TiNi4Zn2Ge (P4/mmm)

This crystal was derived from HfRu4Zn2Ge (P4/mmm) by replacing Ru by Ni, then replacing Hf by Ti.

Method
Our DFT code relaxed the cell in r2SCAN, with our DFT code's soft PAW datasets, plane waves to 500 eV, Gaussian smearing of 0.1 eV. A copy was also relaxed with the hybrid HSE06 (our DFT code), PBEsol (our DFT code) and AM05 (VASP).

Computing times, on virtual CPUs of a shared AMD EPYC server
Method | k-points | One run
r2SCAN (our DFT code) | 10×10×7 | 63 s on 1 CPU
PBEsol (our DFT code) | 10×10×7 | 42 s on 1 CPU
AM05 (VASP) | 10×10×7 | not given
HSE06 (our DFT code) | 8×8×6 | 56 s on 6 CPUs
One run is the wall time to compute the 8-atom cell from scratch, at fixed geometry with those k-points, plus any analysis of its bands, orbitals and charges, which differs between methods.

r2SCAN: This metal's shear constants change too much with the k-mesh or smearing to give. The properties listed below are for a state with no moment on Ni. HSE06 tends to make a metal's bands too wide and its moments too large, so a GGA is often nearer to measurement. The density of states is a broadened average over interpolated bands, and can be 20% or more from the value at the Fermi level itself.

Structure
The crystal is tetragonal (P4/mmm). Its primitive cell in fractional coordinates:
a, b, c = 4.11, 4.11, 5.724 Å; α, β, γ = 90°, 90°, 90°
Zn 0 0 0.5
Zn 0.5 0.5 0
Ge 0.5 0.5 0.5
Ni 0 0.5 0.2595
Ni 0 0.5 0.7405
Ni 0.5 0 0.2595
Ni 0.5 0 0.7405
Ti 0 0 0

Properties
Property | r2SCAN | HSE06 | PBEsol | AM05
Formation energy (eV/atom) | −0.294 | −0.315 | −0.340 | −0.350
Volume per atom (Å³) | 12.09 | 12.16 | 11.97 | 11.96
Bulk modulus (GPa) | 175 | 169 | 178 | n/a
Density of states at E_F (states/eV per atom) | 0.58 | 0.33 | 0.63 | 0.64
Highest phonon at Γ (cm⁻¹) | n/a | 285 | 283 | n/a

It has no band gap in r2SCAN, and the states at the Fermi level are mainly Ni d and Ti d. It has none in HSE06 either. The machine-learned potential MACE-MPA-0 has no result, as it relaxes the crystal to another structure.

Stability
At 0 K, PBEsol finds no imaginary vibration at the zone centre.